Monoclinic Y2ZnMnO6 from first principles

The starting structure is a calculated one from the Alexandria database (agm002365560).

Method
PBEsol: plane-wave DFT (Quantum ESPRESSO), gave the structure
HSE06: hybrid DFT (VASP), at the PBEsol geometry
r2SCAN: meta-GGA DFT (VASP), relaxed for itself

Computing times, on virtual CPUs of a shared Intel Xeon server
Method | k-points | One run
PBEsol (Quantum ESPRESSO) | 6×6×6 | 3.5 min on 8 CPUs
r2SCAN (VASP) | 6×6×6 | not given
mTASK (VASP) | 6×6×6 | not given
HSE06 (VASP) | 4×4×3 | not given
One run is the wall time to compute the 10-atom cell from scratch, at fixed geometry with those k-points, plus any analysis of its bands, orbitals and charges, which differs between methods.

The formation energy's elemental references include antiferromagnetic fcc Mn. The spins were started parallel.

Structure
data_Y2ZnMnO6
_symmetry_space_group_name_H-M 'C2/m'
_symmetry_Int_Tables_number 12
_cell_length_a 9.276
_cell_length_b 5.283
_cell_length_c 5.356
_cell_angle_alpha 90
_cell_angle_beta 123.73
_cell_angle_gamma 90
loop_
_atom_site_label
_atom_site_fract_x
_atom_site_fract_y
_atom_site_fract_z
O1 0.2672 0 0.1557
O2 0.0655 0.2553 0.3268
Mn1 0 0.5 0.5
Zn1 0 0 0
Y1 0.2482 0 0.7257

Y has 5 O at 2.21 to 2.30 Å; Mn has 6 O at 1.88 to 1.91 Å; Zn has 6 O at 2.02 to 2.13 Å.

Stability
At 0 K, PBEsol finds a vibration that is very soft or unstable. In PBEsol an antiparallel order lies 7 meV per Mn atom lower and has a gap of 1.81 eV.

Properties
Property | PBEsol | HSE06 | r2SCAN
Band gap (eV) | 1.59 | 3.50 | 2.39
Formation energy (eV/atom) | −2.658 | n/a | n/a
Spin moment per atom (μB) | 0.30 | 0.30 | 0.30
Volume per atom (Å³) | 10.92 | n/a | 11.07
Harmonic-mean hole mass (m_e) | 2.40 | n/a | n/a

In PBEsol the valence edge is mainly Mn d and O p; the conduction edge is mainly Mn d.